Computed properties of Hf3TiAuZn (Cm)

Hf3TiAuZn was modelled from Hf4AuZn (C2/m; itself made from Hf2Au by substitution) by replacing 25% of the Hf by Ti in an ordered pattern.

The geometry is from PBEsol (Quantum ESPRESSO, 45 Ry cutoff) under symmetry constraints. Values from the machine-learned potential PET-OMat-S follow a separate relaxation.

Computing times, on virtual CPUs of a shared server
Method | k-points | One run
PBEsol (Quantum ESPRESSO) | 12×12×6 | 2.6 min on 16 CPUs
PET-OMat-S | n/a | under 1 s on 1 CPU
One run is the wall time to compute the 6-atom cell from scratch, at fixed geometry with those k-points, plus any analysis of its bands, orbitals and charges, which differs between methods.

The density of states is a broadened average over interpolated bands, and can be 20% or more from the value at the Fermi level itself.

Property | PBEsol | PET-OMat-S
Formation energy (eV/atom) | −0.306 | −0.299
Volume per atom (Å³) | 18.55 | 19.33
Bulk modulus (GPa) | n/a | 115
Density of states within 0.4 eV of E_F (states/eV per atom) | 0.65 | n/a

It has no band gap in PBEsol.

At 0 K, PET-OMat-S finds no imaginary vibration in a supercell of 12 atoms. Its PBEsol energy of mixing from Hf4AuZn and Ti4AuZn in the C2/m structure is +7 meV/atom.

The crystal is monoclinic (Cm). Its primitive cell in extended XYZ format, in Å:
6
Lattice="0 -3.156 0 -5.7532 1.578 0.0249 1.6647 0 -6.1355" pbc="T T T"
Zn 0.878 0 -3.247
Ti -2.743 0 -3.999
Hf -0.569 -1.578 -5.113
Hf -3.715 0 -1.122
Hf -1.271 -1.578 -2.019
Au -4.014 -1.578 -5.899